Relaxed structures: Cu2SnTe3

In Cu2SnTe3, one Sn atom in 5 was replaced by Li, As or Pt. All runs used one cell of 30 atoms, in which the atoms and the lattice relaxed.

Li substituting for Sn in Cu2SnTe3 (Cm), 1 in 5, relaxed in r2SCAN:
30
Lattice="6.4246 6.4678 3.0523 6.4246 -6.4678 3.0523 8.5594 0 -6.0902" pbc="T T T"
Te 6.521 0 -4.452
Te 10.599 0 -4.438
Cu 10.735 -2.164 -3.071
Cu 10.735 2.164 -3.071
Te 12.868 -2.365 -1.668
Te 8.569 -2.323 -1.7
Te 17.121 -2.333 -1.667
Te 8.569 2.323 -1.7
Te 17.121 2.333 -1.667
Te 12.868 2.365 -1.668
Sn 12.846 0 -0.168
Sn 4.185 0 -0.1
Sn 8.566 0 -0.144
Sn 17.216 0 -0.099
Cu 12.827 -4.322 -0.009
Cu 8.513 -4.242 -0.003
Cu 8.513 4.242 -0.003
Cu 12.827 4.322 -0.009
Te 6.417 -4.215 1.41
Te 10.681 -4.149 1.367
Te 10.681 4.149 1.367
Te 6.417 4.215 1.41
Te 6.408 0 1.709
Te 10.712 0 1.741
Te 14.991 0 1.709
Cu 6.434 -2.24 2.981
Cu 6.434 2.24 2.981
Cu 10.737 -2.243 3.062
Cu 10.737 2.243 3.062
Li 12.861 0 5.938

Li substituting for Sn in Cu2SnTe3 (Cm), 1 in 5, relaxed in PBEsol:
30
Lattice="6.3658 6.4114 3.0237 6.3658 -6.4114 3.0237 8.4781 0 -6.0269" pbc="T T T"
Te 6.502 0 -4.401
Te 10.461 0 -4.378
Cu 10.633 -2.139 -3.033
Cu 10.633 2.139 -3.033
Te 12.745 -2.368 -1.66
Te 8.487 -2.326 -1.692
Te 16.958 -2.337 -1.657
Te 8.487 2.326 -1.692
Te 16.958 2.337 -1.657
Te 12.745 2.368 -1.66
Sn 12.724 0 -0.161
Sn 4.139 0 -0.097
Sn 8.489 0 -0.136
Sn 17.066 0 -0.095
Cu 12.711 -4.292 -0.005
Cu 8.439 -4.212 -0.002
Cu 8.439 4.212 -0.002
Cu 12.711 4.292 -0.005
Te 10.585 -4.095 1.342
Te 10.585 4.095 1.342
Te 6.357 -4.173 1.396
Te 6.357 4.173 1.396
Te 6.343 0 1.722
Te 14.858 0 1.722
Te 10.614 0 1.765
Cu 6.373 -2.213 2.959
Cu 10.632 -2.222 3.033
Cu 6.373 2.213 2.959
Cu 10.632 2.222 3.033
Li 12.75 0 5.857

As substituting for Sn in Cu2SnTe3 (Cm), 1 in 5, relaxed in r2SCAN:
30
Lattice="6.5334 6.4571 3.0391 6.5334 -6.4571 3.0391 8.7124 0 -6.0809" pbc="T T T"
Te 6.472 0 -4.379
Te 10.94 0 -4.377
Cu 10.899 -2.195 -3.048
Cu 10.899 2.195 -3.048
Te 8.707 -2.327 -1.699
Te 13.08 -2.336 -1.698
Te 17.417 -2.327 -1.697
Te 8.707 2.327 -1.699
Te 13.08 2.336 -1.698
Te 17.417 2.327 -1.697
Sn 8.708 0 -0.171
Sn 13.073 0 -0.178
Sn 17.427 0 -0.161
Sn 4.349 0 -0.145
Cu 8.711 -4.258 0
Cu 13.052 -4.266 -0.01
Cu 8.711 4.258 0
Cu 13.052 4.266 -0.01
Te 6.536 -4.237 1.362
Te 10.887 -4.125 1.367
Te 10.887 4.125 1.367
Te 6.536 4.237 1.362
Te 6.539 0 1.689
Te 10.888 0 1.676
Te 15.246 0 1.682
Cu 6.537 -2.251 2.997
Cu 10.894 -2.186 3.047
Cu 10.894 2.186 3.047
Cu 6.537 2.251 2.997
As 13.068 0 5.958

As substituting for Sn in Cu2SnTe3 (Cm), 1 in 5, relaxed in PBEsol:
30
Lattice="6.4574 6.4099 3.0136 6.4574 -6.4099 3.0136 8.6134 0 -6.0348" pbc="T T T"
Te 6.437 0 -4.318
Te 10.781 0 -4.312
Cu 10.768 -2.185 -3.024
Cu 10.768 2.185 -3.024
Te 8.609 -2.332 -1.692
Te 12.928 -2.34 -1.7
Te 17.216 -2.331 -1.704
Te 8.609 2.332 -1.692
Te 12.928 2.34 -1.7
Te 17.216 2.331 -1.704
Sn 8.6 0 -0.165
Sn 12.927 0 -0.179
Sn 17.248 0 -0.17
Sn 4.276 0 -0.148
Cu 8.612 -4.232 -0.005
Cu 12.909 -4.231 -0.009
Cu 8.612 4.232 -0.005
Cu 12.909 4.231 -0.009
Te 6.461 -4.178 1.338
Te 10.764 -4.077 1.337
Te 10.764 4.077 1.337
Te 6.461 4.178 1.338
Te 6.444 0 1.702
Te 10.764 0 1.691
Te 15.089 0 1.688
Cu 6.457 -2.224 2.969
Cu 10.767 -2.174 3.014
Cu 6.457 2.224 2.969
Cu 10.767 2.174 3.014
As 12.916 0 5.91

Pt substituting for Sn in Cu2SnTe3 (Cm), 1 in 5, relaxed in r2SCAN:
30
Lattice="6.4807 6.4113 3.0217 6.4807 -6.4113 3.0217 8.6515 0 -6.0663" pbc="T T T"
Te 6.643 0 -4.471
Te 10.636 0 -4.454
Cu 10.8 -2.151 -3.062
Cu 10.8 2.151 -3.062
Te 8.631 -2.325 -1.694
Te 12.973 -2.331 -1.727
Te 17.298 -2.318 -1.717
Te 8.631 2.325 -1.694
Te 12.973 2.331 -1.727
Te 17.298 2.318 -1.717
Sn 8.64 0 -0.165
Sn 12.978 0 -0.195
Sn 4.223 0 -0.104
Sn 17.371 0 -0.148
Cu 12.957 -4.278 -0.048
Cu 8.604 -4.23 0.022
Cu 8.604 4.23 0.022
Cu 12.957 4.278 -0.048
Te 10.814 -4.114 1.337
Te 10.814 4.114 1.337
Te 6.49 -4.301 1.431
Te 6.49 4.301 1.431
Te 6.47 0 1.682
Te 10.821 0 1.683
Te 15.138 0 1.664
Cu 6.488 -2.245 2.953
Cu 10.855 -2.201 3.038
Cu 6.488 2.245 2.953
Cu 10.855 2.201 3.038
Pt 12.961 0 5.976

Pt substituting for Sn in Cu2SnTe3 (Cm), 1 in 5, relaxed in PBEsol:
30
Lattice="6.4204 6.3689 2.989 6.4204 -6.3689 2.989 8.5724 0 -6.0035" pbc="T T T"
Te 6.605 0 -4.409
Te 10.515 0 -4.39
Cu 10.7 -2.132 -3.027
Cu 10.7 2.132 -3.027
Te 8.551 -2.332 -1.694
Te 12.855 -2.336 -1.725
Te 17.14 -2.328 -1.713
Te 8.551 2.332 -1.694
Te 12.855 2.336 -1.725
Te 17.14 2.328 -1.713
Sn 8.563 0 -0.167
Sn 12.858 0 -0.193
Sn 17.215 0 -0.151
Cu 12.837 -4.251 -0.051
Sn 4.177 0 -0.105
Cu 12.837 4.251 -0.051
Cu 8.526 -4.201 0.019
Cu 8.526 4.201 0.019
Te 10.714 -4.067 1.306
Te 10.714 4.067 1.306
Te 6.43 -4.251 1.419
Te 6.43 4.251 1.419
Te 6.407 0 1.685
Te 10.722 0 1.699
Te 15.001 0 1.676
Cu 6.43 -2.213 2.927
Cu 6.43 2.213 2.927
Cu 10.752 -2.188 3.002
Cu 10.752 2.188 3.002
Pt 12.84 0 5.892
